Relaxed structures: W3MoO12

Biaxial strain was applied to W3MoO12 in the (001) plane. Positive strain is tensile. The atoms and the rest of the lattice relaxed, so that the only stress is the imposed one.

W3MoO12 (P4), -1% biaxial strain in the (001) plane, relaxed in PBE (doubtful):
{"group": "P4", "cell": {"a": 5.238, "c": 8.164}, "sites": [["Mo", "1b", 0.5, 0.5, 0.7898], ["O", "1a", 0, 0, 0.4978], ["O", "1a", 0, 0, 0.9976], ["O", "1b", 0.5, 0.5, 0.0005], ["O", "1b", 0.5, 0.5, 0.5019], ["O", "4d", 0.2078, 0.7075, 0.2493], ["O", "4d", 0.2084, 0.2923, 0.7507], ["W", "1a", 0, 0, 0.2113], ["W", "1a", 0, 0, 0.7117], ["W", "1b", 0.5, 0.5, 0.2894]]}

W3MoO12 (P4), -2% biaxial strain in the (001) plane, relaxed in PBE (doubtful):
{"group": "P4", "cell": {"a": 5.185, "c": 8.221}, "sites": [["Mo", "1b", 0.5, 0.5, 0.7918], ["O", "1a", 0, 0, 0.4976], ["O", "1a", 0, 0, 0.9974], ["O", "1b", 0.5, 0.5, 0.0006], ["O", "1b", 0.5, 0.5, 0.5022], ["O", "4d", 0.1991, 0.6988, 0.2493], ["O", "4d", 0.1995, 0.3013, 0.7507], ["W", "1a", 0, 0, 0.2093], ["W", "1a", 0, 0, 0.7097], ["W", "1b", 0.5, 0.5, 0.2915]]}

W3MoO12 (P4), -3% biaxial strain in the (001) plane, relaxed in PBE (doubtful):
{"group": "P4", "cell": {"a": 5.132, "c": 8.303}, "sites": [["Mo", "1b", 0.5, 0.5, 0.794], ["O", "1a", 0, 0, 0.4977], ["O", "1a", 0, 0, 0.9975], ["O", "1b", 0.5, 0.5, 0.0005], ["O", "1b", 0.5, 0.5, 0.5023], ["O", "4d", 0.1925, 0.6922, 0.2494], ["O", "4d", 0.1927, 0.3081, 0.7506], ["W", "1a", 0, 0, 0.2068], ["W", "1a", 0, 0, 0.7073], ["W", "1b", 0.5, 0.5, 0.2939]]}

W3MoO12 (P4), -3% biaxial strain in the (001) plane, other dimensions held, relaxed in PBE (doubtful):
{"group": "P4", "cell": {"a": 5.132, "c": 8.122}, "sites": [["Mo", "1b", 0.5, 0.5, 0.792], ["O", "1a", 0, 0, 0.4946], ["O", "1a", 0, 0, 0.9943], ["O", "1b", 0.5, 0.5, 0.0038], ["O", "1b", 0.5, 0.5, 0.5053], ["O", "4d", 0.1899, 0.6896, 0.2493], ["O", "4d", 0.1903, 0.3106, 0.7506], ["W", "1a", 0, 0, 0.2091], ["W", "1a", 0, 0, 0.7096], ["W", "1b", 0.5, 0.5, 0.2916]]}
